Cu4In3GaO8 (C2/m)

This crystal was derived from Cu4In3AlO8 (C2/m; itself made from CuInO2 by substitution) by replacing Al by Ga.

How was it computed?
PBEsol: plane-wave DFT (VASP), gave the structure
HSE06: hybrid DFT (VASP), at the PBEsol geometry
MACE-MPA-0+D3(BJ): machine-learned potential, relaxed for itself

Computing times, on virtual CPUs of a shared server
Method | k-points | One run
PBEsol (VASP) | 8×8×2 | 3.2 min on 6 CPUs
HSE06 (VASP) | 5×5×1 | 18 min on 16 CPUs
MACE-MPA-0+D3(BJ) | n/a | under 1 s on 1 CPU
One run is the wall time to compute the 16-atom cell from scratch, at fixed geometry with those k-points, plus any analysis of its bands, orbitals and charges, which differs between methods.

What does the calculation predict?
Method | Band gap (eV) | Formation energy (eV/atom) | Volume per atom (Å³) | Bulk modulus (GPa)
PBEsol | 0.37 | −1.225 | 13.00 | n/a
HSE06 | 1.76 | n/a | n/a | n/a
MACE-MPA-0+D3(BJ) | n/a | −1.307 | 13.32 | 124

In PBEsol the gap is indirect; the valence edge is mainly Cu d; the conduction edge is mainly Cu d, In s and O s. mBJ in the program VASP has no result, as it failed a test of convergence.

What is known of its stability?
At 0 K, MACE-MPA-0+D3(BJ) finds no imaginary vibration in a supercell of 64 atoms.

Where are the atoms?
{"space_group": "C2/m (No. 12)", "abc_angstrom": [11.653, 3.222, 11.214], "angles": [90, 98.86, 90], "sites": [["O", "4i", 0.5902, 0, 0.3643], ["O", "4i", 0.4076, 0, 0.1556], ["O", "4i", 0.0896, 0, 0.5845], ["O", "4i", 0.0921, 0, 0.1031], ["Ga", "2d", 0, 0.5, 0.5], ["Cu", "4i", 0.2499, 0, 0.1288], ["Cu", "4i", 0.2493, 0, 0.6047], ["In", "4i", 0.0006, 0, 0.7412], ["In", "2b", 0, 0.5, 0]]}